Relaxed structures: CdSeO3

The amount of Sb in CdSeO3 was varied, by putting it in place of one Se atom in cells of 40 and 20 atoms. In each cell the atoms and the lattice relaxed.

CdSeO3 (Pnma), relaxed in PBEsol (Quantum ESPRESSO):
{"group": "Pnma", "cell": {"a": 6.285, "b": 8.082, "c": 5.32}, "sites": [["Cd", "4a", 0, 0, 0], ["O", "4c", 0.0942, 0.25, 0.2027], ["O", "8d", 0.1741, 0.0859, 0.6336], ["Se", "4c", 0.0263, 0.25, 0.5161]]}

Sb substituting for Se in CdSeO3 (Pnma), 12.5% Sb, spin-polarized, relaxed in PBEsol (Quantum ESPRESSO):
40
Lattice="-6.2727 0 -5.3957 6.2258 0 -5.3396 -0.0234 -8.0919 -5.3676" pbc="T T T"
Se 0.097 -6.095 -13.34
O 1.015 -7.433 -12.702
O 1.044 -4.784 -12.695
O -2.121 -7.438 -11.459
O 4.135 -7.344 -11.482
O -2.114 -4.794 -11.51
Se -3.043 -6.1 -10.849
Se 3.206 -6.038 -10.821
Cd -0.079 -4.08 -10.778
Cd -0.067 -8.084 -10.682
O 1.956 -3.328 -9.974
O -5.685 -6.059 -9.662
O 0.564 -6.079 -9.634
O -2.583 -6.089 -9.19
O 3.666 -6.048 -9.162
O -1.108 -3.473 -8.863
O -1.108 -0.573 -8.863
Cd -3.153 -8.06 -8.073
Cd 3.124 -8.081 -8.069
Cd -3.125 -4.057 -8.097
Sb -0.05 -2.023 -8.103
Se 0.121 -6.043 -7.973
Cd 3.097 -4.078 -8.045
O 1.068 -7.354 -7.328
O 1.039 -4.705 -7.334
O -3.72 -2.023 -6.958
O 2.462 -2.023 -6.972
O 5.645 -2.023 -6.429
O -0.527 -2.023 -6.235
O -2.098 -4.7 -6.092
Cd -0.056 -8.058 -5.411
Cd -0.044 -4.054 -5.314
Se -3.314 -2.023 -5.289
Se 2.93 -2.023 -5.288
O 2.036 -3.351 -4.637
O -4.27 -0.718 -4.634
O 2.036 -0.695 -4.637
O -1.105 -3.355 -3.359
O -1.105 -0.691 -3.359
Se -0.173 -2.023 -2.756

Sb substituting for Se in CdSeO3 (Pnma), 25% Sb, spin-polarized, relaxed in PBEsol (Quantum ESPRESSO):
20
Lattice="0.0513 0 5.4106 6.2203 0 0.0609 0 8.1154 0" pbc="T T T"
Cd 6.168 0.042 0.061
Cd 6.168 4.016 0.061
Se 2.935 6.087 0.107
O 2.013 4.779 0.788
O 2.013 7.394 0.788
O 0.629 2.029 1.121
O 3.692 2.029 1.57
O 5.174 4.623 1.991
O 5.174 7.55 1.991
Cd 3.174 0.043 2.701
Cd 3.174 4.014 2.701
Sb 6.232 6.087 2.714
Se 0.177 2.029 2.777
O 1.114 0.706 3.434
O 1.114 3.352 3.434
O 2.547 6.087 3.835
O 5.778 6.087 4.584
O 4.177 0.707 4.688
O 4.177 3.351 4.688
Se 3.257 2.029 5.33
